Relaxed structures: InAs

In InAs, one In atom in 16 was replaced by Ga or Pb. All runs used one cell of 32 atoms, in which the atoms and the lattice relaxed.

Ga substituting for In in InAs (F-43m), 1 in 16, relaxed in PBEsol (VASP):
{"group": "I-43m", "cell": {"a": 12.13}, "sites": [["As", "8c", 0.1183, 0.1183, 0.1183], ["As", "24g", 0.1244, 0.3738, 0.3738], ["Ga", "2a", 0, 0, 0], ["In", "6b", 0, 0, 0.5], ["In", "24g", 0.0003, 0.2477, 0.7523]]}

Ga substituting for In in InAs (F-43m), 1 in 16, relaxed in LDA (CP2K):
{"group": "I-43m", "cell": {"a": 12.041}, "sites": [["As", "8c", 0.1183, 0.1183, 0.1183], ["As", "24g", 0.1244, 0.3739, 0.3739], ["Ga", "2a", 0, 0, 0], ["In", "6b", 0, 0, 0.5], ["In", "24g", 0.0003, 0.2477, 0.7523]]}

Pb substituting for In in InAs (F-43m), 1 in 16, relaxed in LDA (CP2K):
{"group": "I-43m", "cell": {"a": 12.143}, "sites": [["As", "8c", 0.1293, 0.1293, 0.1293], ["As", "24g", 0.1246, 0.1246, 0.6249], ["In", "6b", 0, 0, 0.5], ["In", "24g", 0.001, 0.2514, 0.7486], ["Pb", "2a", 0, 0, 0]]}
